Crystal record: W5Ge4Si6 (I4mm)

The starting structure is that of WSi2 (I4/mmm), with 2/5 of the Si replaced by Ge in one ordered arrangement.

How was it computed?
Our DFT code relaxed the cell in PBEsol, with our DFT code's soft PAW datasets, plane waves to 420 eV, Gaussian smearing of 0.1 eV. A copy was also relaxed with the machine-learned potential PET-OMat-S, r2SCAN (our DFT code) and the hybrid HSE06 (our DFT code).

Computing times, on virtual CPUs of a shared AMD EPYC server
Method | k-points | One run
PBEsol (our DFT code) | 9×9×9 | 2.3 min on 1 CPU
MS0 (VASP) | 9×9×9 | not given
r2SCAN (our DFT code) | 9×9×9 | 1.8 min on 2 CPUs
HSE06 (our DFT code) | 9×9×9 | 3.6 min on 16 CPUs
PET-OMat-S | n/a | under 1 s on 1 CPU
One run is the wall time to compute the 15-atom cell from scratch, at fixed geometry with those k-points, plus any analysis of its bands, orbitals and charges, which differs between methods.

HSE06 tends to make a metal's bands too wide and its moments too large, so a GGA is often nearer to measurement. The density of states is a broadened average over interpolated bands, and can be 20% or more from the value at the Fermi level itself.

Where are the atoms?
The crystal is tetragonal (I4mm). Its primitive cell in extended XYZ format, in Å:
15
Lattice="0 -3.2447 0 -3.2447 0 0 1.6224 -1.6224 -19.9096" pbc="T T T"
Si 0 -3.245 -2.752
Si 0 -3.245 -5.321
Si -1.622 -1.622 -6.626
Si 0 -3.245 -10.642
Si 0 -3.245 -13.204
Si -1.622 -1.622 -17.213
Ge -1.622 -1.622 -9.251
Ge -1.622 -1.622 -14.59
Ge 0 -3.245 -18.586
Ge -1.622 -1.622 -1.364
W 0 -3.245 -0.021
W -1.622 -1.622 -4.032
W 0 -3.245 -7.915
W -1.622 -1.622 -11.924
W 0 -3.245 -15.925

What is known of its stability?
At 0 K, PBEsol finds no imaginary vibration at the zone centre.

What does the calculation predict?
Property | PBEsol | PET-OMat-S | r2SCAN | HSE06
Formation energy (eV/atom) | −0.259 | −0.141 | −0.111 | −0.178
Bulk modulus (GPa) | 215 | 194 | 215 | n/a
Density of states within 0.4 eV of E_F (states/eV per atom) | 0.19 | n/a | 0.15 | 0.10
Shear modulus (GPa) | 178 | 143 | 186 | n/a